Relaxed structures: Mn6Co5Ni

Films of Mn6Co5Ni with (001) faces were cut to different thicknesses. Each has the bulk's composition, and bare surfaces. Indices refer to the conventional cell of the ordered crystal (Immm). On the cubic axes of the simpler crystal in which Co and Ni aren't told apart, (001) is of the type {110}. The in-plane lattice was held at the bulk's, and all atoms relaxed.

Mn6Co5Ni (Immm), spin-polarized, relaxed in r2SCAN+rVV10:
{"group": "Immm", "cell": {"a": 4.024, "b": 5.691, "c": 12.062}, "sites": [["Co", "2b", 0, 0.5, 0.5], ["Co", "4i", 0, 0, 0.1666], ["Co", "4j", 0, 0.5, 0.1649], ["Mn", "4g", 0, 0.2462, 0], ["Mn", "8l", 0, 0.2519, 0.332], ["Ni", "2c", 0, 0, 0.5]]}

The (001) surface of Mn6Co5Ni (Immm), 6.0 Å film, spin-polarized, relaxed in r2SCAN:
12
Lattice="4.0375 0 0 0 5.7105 0 0 0 17.0241" pbc="T T F"
Co 2.019 0 6.446
Co 2.019 2.855 6.418
Mn 0 1.435 6.512
Mn 0 4.275 6.512
Ni 0 0 8.512
Mn 2.019 1.449 8.512
Co 0 2.855 8.512
Mn 2.019 4.261 8.512
Mn 0 1.435 10.513
Mn 0 4.275 10.513
Co 2.019 0 10.578
Co 2.019 2.855 10.606

The (001) surface of Mn6Co5Ni (Immm), 6.0 Å film, spin-polarized, relaxed in PBEsol:
12
Lattice="3.9917 0 0 0 5.6471 0 0 0 17.0241" pbc="T T F"
Mn 0 1.413 6.47
Mn 0 4.234 6.47
Co 1.996 0 6.683
Co 1.996 2.824 6.665
Ni 0 0 8.512
Mn 1.996 1.426 8.512
Co 0 2.824 8.512
Mn 1.996 4.221 8.512
Co 1.996 0 10.342
Co 1.996 2.824 10.359
Mn 0 1.413 10.554
Mn 0 4.234 10.554

The (001) surface of Mn6Co5Ni (Immm), 6.0 Å film, spin-polarized, relaxed in r2SCAN+rVV10:
12
Lattice="4.0237 0 0 0 5.6915 0 0 0 17.0241" pbc="T T F"
Co 2.012 2.846 6.425
Co 2.012 0 6.455
Mn 0 1.43 6.511
Mn 0 4.261 6.511
Ni 0 0 8.512
Mn 2.012 1.444 8.512
Co 0 2.846 8.512
Mn 2.012 4.247 8.512
Mn 0 1.43 10.513
Mn 0 4.261 10.513
Co 2.012 0 10.569
Co 2.012 2.846 10.599

The (001) surface of Mn6Co5Ni (Immm), 12.0 Å film, spin-polarized, relaxed in r2SCAN:
24
Lattice="4.0375 0 0 0 5.7105 0 0 0 23.0095" pbc="T T F"
Co 2.019 0 6.397
Co 2.019 2.855 6.374
Mn 0 1.435 6.49
Mn 0 4.276 6.49
Mn 2.019 1.449 8.45
Mn 2.019 4.262 8.45
Ni 0 0 8.482
Co 0 2.855 8.48
Co 2.019 0 10.472
Mn 0 1.44 10.519
Co 2.019 2.855 10.491
Mn 0 4.271 10.519
Co 0 0 12.519
Mn 2.019 1.415 12.49
Co 0 2.855 12.538
Mn 2.019 4.295 12.49
Co 2.019 0 14.53
Ni 2.019 2.855 14.528
Mn 0 1.406 14.56
Mn 0 4.304 14.56
Mn 2.019 1.42 16.519
Mn 2.019 4.29 16.519
Co 0 0 16.636
Co 0 2.855 16.613

The (001) surface of Mn6Co5Ni (Immm), 12.0 Å film, spin-polarized, relaxed in PBEsol:
24
Lattice="3.9917 0 0 0 5.6471 0 0 0 23.0095" pbc="T T F"
Mn 0 1.407 6.465
Mn 0 4.24 6.465
Co 1.996 0 6.701
Co 1.996 2.824 6.674
Ni 0 0 8.531
Mn 1.996 1.43 8.516
Co 0 2.824 8.524
Mn 1.996 4.217 8.516
Co 1.996 0 10.492
Mn 0 1.423 10.525
Co 1.996 2.824 10.508
Mn 0 4.224 10.525
Co 0 0 12.502
Mn 1.996 1.4 12.485
Co 0 2.824 12.517
Mn 1.996 4.247 12.485
Co 1.996 0 14.485
Mn 0 1.393 14.494
Ni 1.996 2.824 14.479
Mn 0 4.254 14.494
Co 0 0 16.336
Co 0 2.824 16.309
Mn 1.996 1.416 16.545
Mn 1.996 4.231 16.545

The (001) surface of Mn6Co5Ni (Immm), 12.0 Å film, spin-polarized, relaxed in r2SCAN+rVV10:
24
Lattice="4.0237 0 0 0 5.6915 0 0 0 23.0095" pbc="T T F"
Co 2.012 0 6.421
Co 2.012 2.846 6.396
Mn 0 1.429 6.497
Mn 0 4.263 6.497
Ni 0 0 8.493
Mn 2.012 1.444 8.461
Co 0 2.846 8.491
Mn 2.012 4.248 8.461
Co 2.012 0 10.475
Mn 0 1.435 10.522
Co 2.012 2.846 10.495
Mn 0 4.256 10.522
Co 0 0 12.515
Mn 2.012 1.411 12.487
Co 0 2.846 12.535
Mn 2.012 4.281 12.487
Co 2.012 0 14.518
Mn 0 1.402 14.549
Ni 2.012 2.846 14.516
Mn 0 4.29 14.549
Mn 2.012 1.417 16.512
Mn 2.012 4.274 16.512
Co 0 0 16.614
Co 0 2.846 16.588

The (001) surface of Mn6Co5Ni (Immm), 18.0 Å film, spin-polarized, relaxed in r2SCAN:
36
Lattice="4.0375 0 0 0 5.7105 0 0 0 28.9949" pbc="T T F"
Co 2.019 2.855 6.35
Co 2.019 0 6.373
Mn 0 1.433 6.456
Mn 0 4.277 6.456
Mn 2.019 1.449 8.422
Co 0 2.855 8.449
Mn 2.019 4.261 8.422
Ni 0 0 8.452
Co 2.019 0 10.446
Mn 0 1.44 10.487
Co 2.019 2.855 10.466
Mn 0 4.27 10.487
Co 0 0 12.489
Mn 2.019 1.418 12.463
Co 0 2.855 12.51
Mn 2.019 4.293 12.463
Co 2.019 0 14.497
Mn 0 1.405 14.497
Ni 2.019 2.855 14.497
Mn 0 4.306 14.497
Co 0 0 16.506
Mn 2.019 1.418 16.532
Co 0 2.855 16.485
Mn 2.019 4.293 16.532
Co 2.019 0 18.549
Mn 0 1.44 18.508
Co 2.019 2.855 18.529
Mn 0 4.27 18.508
Ni 0 0 20.543
Co 0 2.855 20.546
Mn 2.019 1.449 20.573
Mn 2.019 4.261 20.573
Mn 0 1.433 22.539
Mn 0 4.277 22.539
Co 2.019 0 22.621
Co 2.019 2.855 22.645

The (001) surface of Mn6Co5Ni (Immm), 18.0 Å film, spin-polarized, relaxed in PBEsol:
36
Lattice="3.9917 0 0 0 5.6471 0 0 0 28.9949" pbc="T T F"
Mn 0 1.406 6.464
Mn 0 4.241 6.464
Co 1.996 0 6.706
Co 1.996 2.824 6.678
Ni 0 0 8.531
Mn 1.996 1.431 8.516
Co 0 2.824 8.527
Mn 1.996 4.217 8.516
Co 1.996 0 10.489
Mn 0 1.423 10.524
Co 1.996 2.824 10.505
Mn 0 4.224 10.524
Co 0 0 12.5
Mn 1.996 1.402 12.485
Co 0 2.824 12.52
Mn 1.996 4.246 12.485
Co 1.996 0 14.497
Mn 0 1.391 14.497
Ni 1.996 2.824 14.497
Mn 0 4.256 14.497
Co 0 0 16.495
Mn 1.996 1.402 16.51
Co 0 2.824 16.475
Mn 1.996 4.246 16.51
Co 1.996 0 18.506
Mn 0 1.423 18.471
Co 1.996 2.824 18.49
Mn 0 4.224 18.471
Ni 0 0 20.463
Mn 1.996 1.431 20.479
Co 0 2.824 20.468
Mn 1.996 4.217 20.479
Co 1.996 0 22.289
Co 1.996 2.824 22.317
Mn 0 1.406 22.531
Mn 0 4.241 22.531

The (001) surface of Mn6Co5Ni (Immm), 18.0 Å film, spin-polarized, relaxed in r2SCAN+rVV10:
36
Lattice="4.0237 0 0 0 5.6915 0 0 0 28.9949" pbc="T T F"
Co 2.012 0 6.405
Co 2.012 2.846 6.382
Mn 0 1.429 6.477
Mn 0 4.263 6.477
Mn 2.012 1.444 8.443
Mn 2.012 4.248 8.443
Ni 0 0 8.473
Co 0 2.846 8.472
Co 2.012 0 10.461
Mn 0 1.435 10.5
Co 2.012 2.846 10.48
Mn 0 4.257 10.5
Co 0 0 12.496
Mn 2.012 1.413 12.47
Co 0 2.846 12.517
Mn 2.012 4.278 12.47
Co 2.012 0 14.497
Mn 0 1.4 14.497
Ni 2.012 2.846 14.497
Mn 0 4.291 14.497
Co 0 0 16.499
Mn 2.012 1.413 16.525
Co 0 2.846 16.478
Mn 2.012 4.278 16.525
Co 2.012 0 18.534
Mn 0 1.435 18.495
Co 2.012 2.846 18.515
Mn 0 4.257 18.495
Ni 0 0 20.522
Co 0 2.846 20.523
Mn 2.012 1.444 20.552
Mn 2.012 4.248 20.552
Mn 0 1.429 22.518
Mn 0 4.263 22.518
Co 2.012 0 22.59
Co 2.012 2.846 22.613
